Computed properties of Cd2PbSSe2 (I-4m2)

Cd2PbSSe2 was derived from Cd2HgSSe2 (I-4m2; itself made from CdSe by substitution) by replacing Hg by Pb.

Method
We optimised the atoms and lattice with plane-wave PBE in our DFT code, keeping the symmetry. We then ran the hybrid PBE0 (VASP) on the result. For comparison we relaxed it with the machine-learned potential SevenNet-l3i5.

Computing times, on virtual CPUs of a shared Intel Xeon (Granite Rapids) server
Method | k-points | One run
PBE (our DFT code) | 6×6×6 | 78 s on 1 CPU
r2SCAN (our DFT code) | 6×6×6 | 57 s on 1 CPU
PBE0 (VASP) | 3×3×3 | not given
SevenNet-l3i5 | n/a | under 1 s on 1 CPU
One run is the wall time to compute the 6-atom cell from scratch, at fixed geometry with those k-points, plus any analysis of its bands, orbitals and charges, which differs between methods.

A machine-learned potential finds that this structure, once disturbed, distorts and gains at least 30 meV per atom. The PBE0 k-mesh misses a band edge, which was reached by a step of 0.41 eV along the PBE bands. Spin-orbit coupling is left out of the properties listed below, though the crystal holds Pb. The formation energy's elemental references include the S8 molecule.

Structure
The crystal is tetragonal (I-4m2). Its primitive cell in POSCAR format:
Cd2PbSSe2
1.0
0 -4.4329 0
-4.4329 0 0
2.2165 -2.2165 -9.6879
S Se Cd Pb
1 2 2 1
Direct
0.25 0.25 0.5
0.6012 0.8988 0.7976
0.8988 0.6012 0.2024
0.6797 0.3203 0.6405
0.3203 0.6797 0.3595
0 0 0

Cd has 2 S at 2.60 and 2 Se at 2.69 Å; Pb has 4 Se at 2.96 Å.

Properties
Property | Method and value
Band gap (eV) | PBE gives 1.05, PBE0 gives 2.36
Formation energy (eV/atom) | PBE gives −0.520, SevenNet-l3i5 gives −0.540
Volume per atom (Å³) | PBE gives 31.73, SevenNet-l3i5 gives 31.97
Harmonic-mean electron mass (m_e) | PBE gives 0.274
Highest TO phonon at Γ (cm⁻¹) | PBE gives 228, SevenNet-l3i5 gives 226

In PBE the valence edge is mainly Se p.

Stability
At 0 K, PBE finds it unstable against strain.